Relaxed structures: CdTe

Films of CdTe with (110) faces were cut to different thicknesses. Each has the bulk's composition, and bare surfaces. The in-plane lattice was held at the bulk's, and all atoms relaxed.

The (110) surface of CdTe (F-43m), 4.7 Å film, relaxed in PBE (GPAW):
4
Lattice="6.5953 0 0 0 4.6636 0 0 0 15.3403" pbc="T T F"
Te 4.706 0 6.256
Cd 3.538 2.332 7.306
Cd 0.24 0 8.034
Te 1.409 2.332 9.085

The (110) surface of CdTe (F-43m), 7.0 Å film, relaxed in PBE (GPAW):
6
Lattice="6.5953 0 0 0 4.6636 0 0 0 17.6806" pbc="T T F"
Te 4.941 0 6.326
Cd 3.562 2.332 7.005
Cd 6.3 0 8.84
Te 1.426 2.332 8.84
Cd 3.562 2.332 10.675
Te 4.941 0 11.354

The (110) surface of CdTe (F-43m), 9.4 Å film, relaxed in PBE (GPAW):
8
Lattice="6.5953 0 0 0 4.6636 0 0 0 20.0209" pbc="T T F"
Te 4.921 0 6.276
Cd 3.624 2.332 7.126
Cd 6.44 0 8.653
Te 1.503 2.332 8.951
Te 4.801 0 11.07
Cd 3.142 2.332 11.367
Cd 0.327 0 12.895
Te 1.623 2.332 13.744

The (110) surface of CdTe (F-43m), 11.7 Å film, relaxed in PBE (GPAW):
10
Lattice="6.5953 0 0 0 4.6636 0 0 0 22.3612" pbc="T T F"
Te 4.983 0 6.313
Cd 3.655 2.332 7.082
Cd 6.433 0 8.748
Te 1.509 2.332 8.874
Te 4.866 0 11.181
Cd 3.192 2.332 11.181
Te 1.509 2.332 13.488
Cd 6.433 0 13.613
Cd 3.655 2.332 15.279
Te 4.983 0 16.048
